Relaxed structures: BaAgCuSb2

In BaAgCuSb2, every Sb atom was replaced by As, Pb or Bi. Each began in the structure of BaAgCuSb2, and the atoms and the lattice relaxed within its symmetry.

BaAgCuSb2 (P4/nmm), relaxed in PBEsol (our DFT code):
{"group": "P4/nmm", "origin": 2, "cell": {"a": 4.711, "c": 10.89}, "sites": [["Ag", "2a", 0.25, 0.75, 0], ["Ba", "2c", 0.25, 0.25, 0.7516], ["Cu", "2c", 0.25, 0.25, 0.3806], ["Sb", "2b", 0.25, 0.75, 0.5], ["Sb", "2c", 0.25, 0.25, 0.1428]]}

BaAgCuSb2 (P4/nmm), relaxed in AM05 (VASP):
{"group": "P4/nmm", "origin": 2, "cell": {"a": 4.71, "c": 10.925}, "sites": [["Ag", "2a", 0.25, 0.75, 0], ["Ba", "2c", 0.25, 0.25, 0.7517], ["Cu", "2c", 0.25, 0.25, 0.3798], ["Sb", "2b", 0.25, 0.75, 0.5], ["Sb", "2c", 0.25, 0.25, 0.1424]]}

BaAgCuSb2 (P4/nmm), relaxed in MS0 (VASP):
{"group": "P4/nmm", "origin": 2, "cell": {"a": 4.735, "c": 10.948}, "sites": [["Ag", "2a", 0.25, 0.75, 0], ["Ba", "2c", 0.25, 0.25, 0.7518], ["Cu", "2c", 0.25, 0.25, 0.3799], ["Sb", "2b", 0.25, 0.75, 0.5], ["Sb", "2c", 0.25, 0.25, 0.1414]]}

BaAgCuSb2 (P4/nmm), relaxed in r2SCAN+rVV10+SOC (our DFT code):
{"group": "P4/nmm", "origin": 2, "cell": {"a": 4.746, "c": 10.992}, "sites": [["Ag", "2a", 0.25, 0.75, 0], ["Ba", "2c", 0.25, 0.25, 0.7516], ["Cu", "2c", 0.25, 0.25, 0.3813], ["Sb", "2b", 0.25, 0.75, 0.5], ["Sb", "2c", 0.25, 0.25, 0.144]]}

BaAgCuSb2 (P4/nmm), relaxed in HSE12 (our DFT code):
{"group": "P4/nmm", "origin": 2, "cell": {"a": 4.713, "c": 11.392}, "sites": [["Ag", "2a", 0.25, 0.75, 0], ["Ba", "2c", 0.25, 0.25, 0.7526], ["Cu", "2c", 0.25, 0.25, 0.3733], ["Sb", "2b", 0.25, 0.75, 0.5], ["Sb", "2c", 0.25, 0.25, 0.1437]]}

BaAgCuSb2 (P4/nmm), relaxed in HSE06 (our DFT code):
{"group": "P4/nmm", "origin": 2, "cell": {"a": 4.729, "c": 11.325}, "sites": [["Ag", "2a", 0.25, 0.75, 0], ["Ba", "2c", 0.25, 0.25, 0.7526], ["Cu", "2c", 0.25, 0.25, 0.3749], ["Sb", "2b", 0.25, 0.75, 0.5], ["Sb", "2c", 0.25, 0.25, 0.1436]]}

BaAgCuSb2 (P4/nmm), relaxed in LDA (SIESTA):
{"group": "P4/nmm", "origin": 2, "cell": {"a": 4.699, "c": 10.783}, "sites": [["Ag", "2a", 0.25, 0.75, 0], ["Ba", "2c", 0.25, 0.25, 0.7519], ["Cu", "2c", 0.25, 0.25, 0.38], ["Sb", "2b", 0.25, 0.75, 0.5], ["Sb", "2c", 0.25, 0.25, 0.1426]]}

BaAgCuAs2 (P4/nmm), relaxed in r2SCAN (our DFT code):
{"group": "P4/nmm", "origin": 2, "cell": {"a": 4.534, "c": 10.441}, "sites": [["Ag", "2a", 0.25, 0.75, 0], ["As", "2b", 0.25, 0.75, 0.5], ["As", "2c", 0.25, 0.25, 0.1492], ["Ba", "2c", 0.25, 0.25, 0.7441], ["Cu", "2c", 0.25, 0.25, 0.3908]]}

BaAgCuAs2 (P4/nmm), relaxed in PBEsol (our DFT code):
{"group": "P4/nmm", "origin": 2, "cell": {"a": 4.476, "c": 10.286}, "sites": [["Ag", "2a", 0.25, 0.75, 0], ["As", "2b", 0.25, 0.75, 0.5], ["As", "2c", 0.25, 0.25, 0.1475], ["Ba", "2c", 0.25, 0.25, 0.7433], ["Cu", "2c", 0.25, 0.25, 0.3885]]}

BaAgCuAs2 (P4/nmm), relaxed in r2SCAN+rVV10+SOC (our DFT code):
{"group": "P4/nmm", "origin": 2, "cell": {"a": 4.509, "c": 10.376}, "sites": [["Ag", "2a", 0.25, 0.75, 0], ["As", "2b", 0.25, 0.75, 0.5], ["As", "2c", 0.25, 0.25, 0.1491], ["Ba", "2c", 0.25, 0.25, 0.7442], ["Cu", "2c", 0.25, 0.25, 0.3901]]}

BaAgCuAs2 (P4/nmm), relaxed in HSE12 (our DFT code):
{"group": "P4/nmm", "origin": 2, "cell": {"a": 4.465, "c": 10.763}, "sites": [["Ag", "2a", 0.25, 0.75, 0], ["As", "2b", 0.25, 0.75, 0.5], ["As", "2c", 0.25, 0.25, 0.1487], ["Ba", "2c", 0.25, 0.25, 0.746], ["Cu", "2c", 0.25, 0.25, 0.382]]}

BaAgCuAs2 (P4/nmm), relaxed in HSE06 (our DFT code):
{"group": "P4/nmm", "origin": 2, "cell": {"a": 4.495, "c": 10.644}, "sites": [["Ag", "2a", 0.25, 0.75, 0], ["As", "2b", 0.25, 0.75, 0.5], ["As", "2c", 0.25, 0.25, 0.1482], ["Ba", "2c", 0.25, 0.25, 0.7453], ["Cu", "2c", 0.25, 0.25, 0.385]]}

BaAgCuPb2 (P4/nmm), relaxed in PBEsol (our DFT code):
{"group": "P4/nmm", "origin": 2, "cell": {"a": 4.848, "c": 10.973}, "sites": [["Ag", "2a", 0.25, 0.75, 0], ["Ba", "2c", 0.25, 0.25, 0.7546], ["Cu", "2c", 0.25, 0.25, 0.38], ["Pb", "2b", 0.25, 0.75, 0.5], ["Pb", "2c", 0.25, 0.25, 0.139]]}

BaAgCuPb2 (P4/nmm), relaxed in r2SCAN+rVV10+SOC (our DFT code):
{"group": "P4/nmm", "origin": 2, "cell": {"a": 4.851, "c": 11.041}, "sites": [["Ag", "2a", 0.25, 0.75, 0], ["Ba", "2c", 0.25, 0.25, 0.7535], ["Cu", "2c", 0.25, 0.25, 0.3797], ["Pb", "2b", 0.25, 0.75, 0.5], ["Pb", "2c", 0.25, 0.25, 0.1398]]}

BaAgCuPb2 (P4/nmm), relaxed in HSE12 (our DFT code):
{"group": "P4/nmm", "origin": 2, "cell": {"a": 4.91, "c": 11.222}, "sites": [["Ag", "2a", 0.25, 0.75, 0], ["Ba", "2c", 0.25, 0.25, 0.7548], ["Cu", "2c", 0.25, 0.25, 0.3783], ["Pb", "2b", 0.25, 0.75, 0.5], ["Pb", "2c", 0.25, 0.25, 0.1373]]}

BaAgCuPb2 (P4/nmm), relaxed in HSE06 (our DFT code):
{"group": "P4/nmm", "origin": 2, "cell": {"a": 4.915, "c": 11.222}, "sites": [["Ag", "2a", 0.25, 0.75, 0], ["Ba", "2c", 0.25, 0.25, 0.7548], ["Cu", "2c", 0.25, 0.25, 0.3785], ["Pb", "2b", 0.25, 0.75, 0.5], ["Pb", "2c", 0.25, 0.25, 0.1377]]}

BaAgCuBi2 (P4/nmm), relaxed in PBEsol (our DFT code):
{"group": "P4/nmm", "origin": 2, "cell": {"a": 4.854, "c": 11.135}, "sites": [["Ag", "2a", 0.25, 0.75, 0], ["Ba", "2c", 0.25, 0.25, 0.7553], ["Bi", "2b", 0.25, 0.75, 0.5], ["Bi", "2c", 0.25, 0.25, 0.1416], ["Cu", "2c", 0.25, 0.25, 0.3794]]}

BaAgCuBi2 (P4/nmm), relaxed in AM05 (VASP):
{"group": "P4/nmm", "origin": 2, "cell": {"a": 4.858, "c": 11.176}, "sites": [["Ag", "2a", 0.25, 0.75, 0], ["Ba", "2c", 0.25, 0.25, 0.7554], ["Bi", "2b", 0.25, 0.75, 0.5], ["Bi", "2c", 0.25, 0.25, 0.1414], ["Cu", "2c", 0.25, 0.25, 0.3789]]}

BaAgCuBi2 (P4/nmm), relaxed in MS0 (VASP):
{"group": "P4/nmm", "origin": 2, "cell": {"a": 4.86, "c": 11.261}, "sites": [["Ag", "2a", 0.25, 0.75, 0], ["Ba", "2c", 0.25, 0.25, 0.7551], ["Bi", "2b", 0.25, 0.75, 0.5], ["Bi", "2c", 0.25, 0.25, 0.1407], ["Cu", "2c", 0.25, 0.25, 0.3767]]}

BaAgCuBi2 (P4/nmm), relaxed in r2SCAN+rVV10+SOC (our DFT code):
{"group": "P4/nmm", "origin": 2, "cell": {"a": 4.907, "c": 11.124}, "sites": [["Ag", "2a", 0.25, 0.75, 0], ["Ba", "2c", 0.25, 0.25, 0.753], ["Bi", "2b", 0.25, 0.75, 0.5], ["Bi", "2c", 0.25, 0.25, 0.1443], ["Cu", "2c", 0.25, 0.25, 0.3827]]}

BaAgCuBi2 (P4/nmm), relaxed in HSE12 (our DFT code):
{"group": "P4/nmm", "origin": 2, "cell": {"a": 4.828, "c": 11.755}, "sites": [["Ag", "2a", 0.25, 0.75, 0], ["Ba", "2c", 0.25, 0.25, 0.7567], ["Bi", "2b", 0.25, 0.75, 0.5], ["Bi", "2c", 0.25, 0.25, 0.143], ["Cu", "2c", 0.25, 0.25, 0.3701]]}

BaAgCuBi2 (P4/nmm), relaxed in HSE06 (our DFT code):
{"group": "P4/nmm", "origin": 2, "cell": {"a": 4.839, "c": 11.725}, "sites": [["Ag", "2a", 0.25, 0.75, 0], ["Ba", "2c", 0.25, 0.25, 0.7563], ["Bi", "2b", 0.25, 0.75, 0.5], ["Bi", "2c", 0.25, 0.25, 0.143], ["Cu", "2c", 0.25, 0.25, 0.3712]]}

BaAgCuBi2 (P4/nmm), relaxed in LDA (SIESTA):
{"group": "P4/nmm", "origin": 2, "cell": {"a": 4.839, "c": 11.002}, "sites": [["Ag", "2a", 0.25, 0.75, 0], ["Ba", "2c", 0.25, 0.25, 0.7555], ["Bi", "2b", 0.25, 0.75, 0.5], ["Bi", "2c", 0.25, 0.25, 0.1415], ["Cu", "2c", 0.25, 0.25, 0.3792]]}

BaAgCuBi2 (P4/nmm), held on the lattice of BaAgCuSb2, relaxed in r2SCAN (our DFT code):
{"group": "P4/nmm", "origin": 2, "cell": {"a": 4.772, "c": 11.076}, "sites": [["Ag", "2a", 0.25, 0.75, 0], ["Ba", "2c", 0.25, 0.25, 0.7544], ["Bi", "2b", 0.25, 0.75, 0.5], ["Bi", "2c", 0.25, 0.25, 0.1439], ["Cu", "2c", 0.25, 0.25, 0.3789]]}

BaAgCuBi2 (P4/nmm), held on the lattice of BaAgCuSb2, relaxed in PBEsol (our DFT code):
{"group": "P4/nmm", "origin": 2, "cell": {"a": 4.711, "c": 10.89}, "sites": [["Ag", "2a", 0.25, 0.75, 0], ["Ba", "2c", 0.25, 0.25, 0.754], ["Bi", "2b", 0.25, 0.75, 0.5], ["Bi", "2c", 0.25, 0.25, 0.143], ["Cu", "2c", 0.25, 0.25, 0.3785]]}

BaAgCuBi2 (P4/nmm), held on the lattice of BaAgCuSb2, relaxed in r2SCAN+rVV10+SOC (our DFT code):
{"group": "P4/nmm", "origin": 2, "cell": {"a": 4.746, "c": 10.993}, "sites": [["Ag", "2a", 0.25, 0.75, 0], ["Ba", "2c", 0.25, 0.25, 0.7518], ["Bi", "2b", 0.25, 0.75, 0.5], ["Bi", "2c", 0.25, 0.25, 0.1452], ["Cu", "2c", 0.25, 0.25, 0.3801]]}

BaAgCuBi2 (P4/nmm), held on the lattice of BaAgCuSb2, relaxed in HSE12 (our DFT code):
{"group": "P4/nmm", "origin": 2, "cell": {"a": 4.712, "c": 11.395}, "sites": [["Ag", "2a", 0.25, 0.75, 0], ["Ba", "2c", 0.25, 0.25, 0.7548], ["Bi", "2b", 0.25, 0.75, 0.5], ["Bi", "2c", 0.25, 0.25, 0.1437], ["Cu", "2c", 0.25, 0.25, 0.3713]]}

BaAgCuBi2 (P4/nmm), held on the lattice of BaAgCuSb2, relaxed in HSE06 (our DFT code):
{"group": "P4/nmm", "origin": 2, "cell": {"a": 4.726, "c": 11.339}, "sites": [["Ag", "2a", 0.25, 0.75, 0], ["Ba", "2c", 0.25, 0.25, 0.7547], ["Bi", "2b", 0.25, 0.75, 0.5], ["Bi", "2c", 0.25, 0.25, 0.1436], ["Cu", "2c", 0.25, 0.25, 0.3725]]}
